Crystal record: Na2LiSbSe4 (I-4)

This crystal was modelled from Na2LiPSe4 (I-4) by replacing P by Sb.

How was it computed?
We optimised the atoms and lattice with plane-wave r2SCAN in our DFT code, keeping the symmetry. We then ran the hybrid HSE06 (VASP) on the result. For comparison we relaxed it with PBEsol (our DFT code).

Computing times, on virtual CPUs of a shared AMD EPYC server
Method | k-points | One run
r2SCAN (our DFT code) | 5×5×5 | 63 s on 1 CPU
PBEsol (our DFT code) | 5×5×5 | 29 s on 1 CPU
MS2 (GPAW) | 5×5×5 | not given
rMGGAC (VASP) | 5×5×5 | not given
CAM-B3LYP (VASP) | 3×3×3 | not given
HSE06 (VASP) | 3×3×3 | not given
One run is the wall time to compute the 8-atom cell from scratch, at fixed geometry with those k-points, plus any analysis of its bands, orbitals and charges, which differs between methods.

Spin-orbit coupling is left out of the properties listed below, though the crystal holds Sb.

Where are the atoms?
The crystal is tetragonal (I-4). Its primitive cell in fractional coordinates:
a, b, c = 6.664, 6.664, 6.664 Å; α, β, γ = 115.18°, 115.18°, 98.58°
Li 0.5 0.5 0
Na 0 0 0
Na 0.25 0.75 0.5
Sb 0.75 0.25 0.5
Se 0.6831 0.2178 0.0882
Se 0.405 0.3169 0.5346
Se 0.1296 0.595 0.9118
Se 0.7822 0.8704 0.4654

What does the calculation predict?
Property | r2SCAN | HSE06 | PBEsol
Band gap (eV) | 1.87 | 2.48 | 1.23
Formation energy (eV/atom) | −0.875 | n/a | −0.698
Volume per atom (Å³) | 27.72 | n/a | 26.58
Mean static permittivity | 17.8 | n/a | n/a
Harmonic-mean electron mass (m_e) | 0.814 | n/a | 0.744

In r2SCAN the gap is direct; the valence edge is mainly Se p; the conduction edge is mainly Se p and Sb s. CAM-B3LYP typically makes a semiconductor's gap 2.5 eV too wide. The hybrid CAM-B3LYP in the program VASP disagrees on the band gap, giving 5.26 eV.

What is known of its stability?
At 0 K, r2SCAN finds no imaginary vibration at the zone centre, though PBEsol finds it unstable against strain.